Relaxed structures: MgCdSSe

A uniaxial stress strained MgCdSSe along [010]. Positive strain is tensile. Indices refer to the conventional cell of the ordered crystal (Pmm2). The atoms and the rest of the lattice relaxed, so that the only stress is the imposed one.

MgCdSSe (Pmm2), -1% uniaxial strain along [010], relaxed in PBEsol (VASP):
{"group": "Pmm2", "cell": {"a": 4.126, "b": 4.166, "c": 17.659}, "sites": [["Cd", "1a", 0, 0, 0.3389], ["Cd", "1d", 0.5, 0.5, 0.1746], ["Cd", "1d", 0.5, 0.5, 0.8234], ["Mg", "1a", 0, 0, 0.6658], ["Mg", "1a", 0, 0, 0.999], ["Mg", "1d", 0.5, 0.5, 0.4963], ["S", "1b", 0, 0.5, 0.2574], ["S", "1c", 0.5, 0, 0.4219], ["S", "1c", 0.5, 0, 0.7415], ["Se", "1b", 0, 0.5, 0.5817], ["Se", "1b", 0, 0.5, 0.9151], ["Se", "1c", 0.5, 0, 0.0844]]}

MgCdSSe (Pmm2), -0.5% uniaxial strain along [010], relaxed in PBEsol (VASP):
{"group": "Pmm2", "cell": {"a": 4.147, "b": 4.167, "c": 17.591}, "sites": [["Cd", "1a", 0, 0, 0.3391], ["Cd", "1d", 0.5, 0.5, 0.1748], ["Cd", "1d", 0.5, 0.5, 0.8235], ["Mg", "1a", 0, 0, 0.666], ["Mg", "1a", 0, 0, 0.9992], ["Mg", "1d", 0.5, 0.5, 0.4964], ["S", "1b", 0, 0.5, 0.2573], ["S", "1c", 0.5, 0, 0.4218], ["S", "1c", 0.5, 0, 0.7413], ["Se", "1b", 0, 0.5, 0.5815], ["Se", "1b", 0, 0.5, 0.9149], ["Se", "1c", 0.5, 0, 0.0842]]}

MgCdSSe (Pmm2), +0.5% uniaxial strain along [010], relaxed in PBEsol (VASP):
{"group": "Pmm2", "cell": {"a": 4.169, "b": 4.189, "c": 17.453}, "sites": [["Cd", "1a", 0, 0, 0.6604], ["Cd", "1d", 0.5, 0.5, 0.1763], ["Cd", "1d", 0.5, 0.5, 0.8247], ["Mg", "1a", 0, 0, 0.0005], ["Mg", "1a", 0, 0, 0.3338], ["Mg", "1d", 0.5, 0.5, 0.5033], ["S", "1b", 0, 0.5, 0.2592], ["S", "1b", 0, 0.5, 0.5785], ["S", "1c", 0.5, 0, 0.7429], ["Se", "1b", 0, 0.5, 0.9161], ["Se", "1c", 0.5, 0, 0.0855], ["Se", "1c", 0.5, 0, 0.4188]]}

MgCdSSe (Pmm2), +1% uniaxial strain along [010], relaxed in PBEsol (VASP):
{"group": "Pmm2", "cell": {"a": 4.17, "b": 4.21, "c": 17.383}, "sites": [["Cd", "1a", 0, 0, 0.6602], ["Cd", "1d", 0.5, 0.5, 0.1762], ["Cd", "1d", 0.5, 0.5, 0.8244], ["Mg", "1a", 0, 0, 0.0003], ["Mg", "1a", 0, 0, 0.3336], ["Mg", "1d", 0.5, 0.5, 0.5032], ["S", "1b", 0, 0.5, 0.2595], ["S", "1b", 0, 0.5, 0.5786], ["S", "1c", 0.5, 0, 0.743], ["Se", "1b", 0, 0.5, 0.9162], ["Se", "1c", 0.5, 0, 0.0857], ["Se", "1c", 0.5, 0, 0.419]]}

MgCdSSe (Pmm2), +1% uniaxial strain along [010], other dimensions held, relaxed in PBEsol (VASP):
{"group": "Pmm2", "cell": {"a": 4.168, "b": 4.21, "c": 17.524}, "sites": [["Cd", "1a", 0, 0, 0.6603], ["Cd", "1d", 0.5, 0.5, 0.176], ["Cd", "1d", 0.5, 0.5, 0.8245], ["Mg", "1a", 0, 0, 0.0003], ["Mg", "1a", 0, 0, 0.3336], ["Mg", "1d", 0.5, 0.5, 0.5032], ["S", "1b", 0, 0.5, 0.2592], ["S", "1b", 0, 0.5, 0.5788], ["S", "1c", 0.5, 0, 0.7431], ["Se", "1b", 0, 0.5, 0.9162], ["Se", "1c", 0.5, 0, 0.0857], ["Se", "1c", 0.5, 0, 0.419]]}
